Relaxed structures: BaSrTi2O6

Biaxial strain was applied to BaSrTi2O6 in the (111) plane. Positive strain is tensile. The atoms and the rest of the lattice relaxed, so that the only stress is the imposed one.

BaSrTi2O6 (Fm-3m), -1% biaxial strain in the (111) plane, relaxed in PBEsol (VASP):
{"group": "R-3m", "cell": {"a": 5.52, "c": 13.739}, "sites": [["Ba", "3b", 0, 0, 0.5], ["O", "9d", 0, 0.5, 0.5], ["O", "9e", 0, 0.5, 0], ["Sr", "3a", 0, 0, 0], ["Ti", "6c", 0, 0, 0.25]]}

BaSrTi2O6 (Fm-3m), -2% biaxial strain in the (111) plane, relaxed in PBEsol (VASP):
{"group": "R-3m", "cell": {"a": 5.464, "c": 13.826}, "sites": [["Ba", "3b", 0, 0, 0.5], ["O", "9d", 0, 0.5, 0.5], ["O", "9e", 0, 0.5, 0], ["Sr", "3a", 0, 0, 0], ["Ti", "6c", 0, 0, 0.25]]}

BaSrTi2O6 (Fm-3m), -3% biaxial strain in the (111) plane, relaxed in PBEsol (VASP):
{"group": "R-3m", "cell": {"a": 5.408, "c": 13.917}, "sites": [["Ba", "3b", 0, 0, 0.5], ["O", "9d", 0, 0.5, 0.5], ["O", "9e", 0, 0.5, 0], ["Sr", "3a", 0, 0, 0], ["Ti", "6c", 0, 0, 0.2501]]}

BaSrTi2O6 (Fm-3m), -3% biaxial strain in the (111) plane, other dimensions held, relaxed in PBEsol (VASP):
{"group": "R-3m", "cell": {"a": 5.408, "c": 13.657}, "sites": [["Ba", "3b", 0, 0, 0.5], ["O", "9d", 0, 0.5, 0.5], ["O", "9e", 0, 0.5, 0], ["Sr", "3a", 0, 0, 0], ["Ti", "6c", 0, 0, 0.25]]}
